Triclinic LiMnCu2F7 from first principles

The starting structure is that of NaCu3F7 (C2/c), with the Cu on one of its sites replaced by Mn, and Na replaced by Li.

VASP relaxed the atoms and the lattice in PBE+U, with PBE PAW potentials (Li_sv, F, Mn_pv, Cu), a 520 eV cutoff, Gaussian smearing of 0.05 eV, U = 3.9 eV on Mn d and 4×4×4 k-points along the computed cell's own vectors. r2SCAN was run once at that geometry, with no U, from the same starting spins. The spins are collinear and spin–orbit coupling is left out, so no moment has an orbital part. An atom's moment is the part within a sphere round it, so the atoms' moments needn't add up to the cell's. In a test, such moments on V to Ni lay typically 0.2 to 0.4 μB from measured ordered moments. In a test, a search of spin orders like the one below ended with antiparallel spins for three in four known antiferromagnets, and with parallel ones for seven in eight ferromagnets.

Computing times, on virtual CPUs of a shared Intel Xeon server
Method | k-points | Work | Runs | Total CPU time
PBE+U (VASP) | 4×4×4 | 1 cell of 22 atoms, relaxed | 35 | 30 h
r2SCAN (VASP) | 4×4×4 | 1 cell of 22 atoms, fixed geometry | 1 | 3.9 h
A total includes any relaxation, mostly from another method's geometry, and further runs for band edges, spin states, other properties or references, whose cells and meshes can differ.

A machine-learned potential finds that the relaxed structure, once disturbed, distorts and gains about 23 meV per atom or more. The PBE+U formation energy is against the pure elements, each relaxed by the same method but with no U on Mn. It includes the fitted corrections of Wang et al. (2021) that the Materials Project uses: −0.462 eV for each F and −1.668 eV for each Mn. In a test on known compounds, such values lay typically 0.05 eV per atom from measured enthalpies, and over 0.18 in one case of ten. It doesn't show whether the crystal is stable against other compounds.

Net spin moment of the 22-atom cell: PBE+U gives 0.00 μB, r2SCAN gives 0.00 μB
Formation energy: PBE+U gives −2.315 eV/atom
Volume: PBE+U gives 12.76 Å³ per atom

In PBE+U the state given has antiparallel spins that cancel, and a gap at the computed k-points. Its spins started with sizes of 5 μB on Mn and 1 μB on Cu. The crystal was first relaxed from a start with parallel spins, and two other patterns of signs were then tried at that geometry. The lower lay 36 meV per atom of Cu or Mn below the first state, so it was relaxed in its turn and is the one given. The first had parallel spins, with a net moment of 14.00 μB for this cell. An order that wasn't tried may lie lower. The relaxation kept the symmetry of the atoms and their starting spins. Any distortions of under 0.02 Å were then averaged out. The crystal started in the space group C2/c and ended in P-1. That change may belong to this one state at 0 K, and need not be seen in a sample.

The crystal is triclinic (P-1). Its 22-atom cell in fractional coordinates:
a, b, c = 7.051, 7.169, 7.018 Å; α, β, γ = 114.47°, 114.65°, 65.56°
Li 0.5 0.5 0
Li 0.5 0.5 0.5
F 0.8669 0.0492 0.2134
F 0.1331 0.9508 0.7866
F 0.3979 0.3308 0.0778
F 0.6713 0.5893 0.412
F 0.6021 0.6692 0.9222
F 0.3287 0.4107 0.588
F 0.353 0.0008 0.205
F 0.008 0.6569 0.3058
F 0.081 0.6932 0.9344
F 0.2948 0.888 0.4934
F 0.919 0.3068 0.0656
F 0.7052 0.112 0.5066
F 0.992 0.3431 0.6942
F 0.647 0.9992 0.795
Mn 0 0.5 0.5
Mn 0.5 0 0
Cu 0.5 0 0.5
Cu 0 0.5 0
Cu 0 0 0.5
Cu 0 0 0

Spin moments in μB, in the same order of atoms:
PBE+U: 0.00 0.00 0.00 0.00 −0.02 0.02 −0.02 0.02 0.04 −0.04 0.02 −0.01 0.02 −0.01 −0.04 0.04 4.63 −4.65 0.60 −0.62 −0.64 0.63
r2SCAN: 0.00 0.00 −0.01 −0.01 −0.03 0.03 −0.03 0.03 0.03 −0.02 0.02 −0.01 0.02 −0.01 −0.02 0.03 4.54 −4.57 0.69 −0.70 −0.74 0.74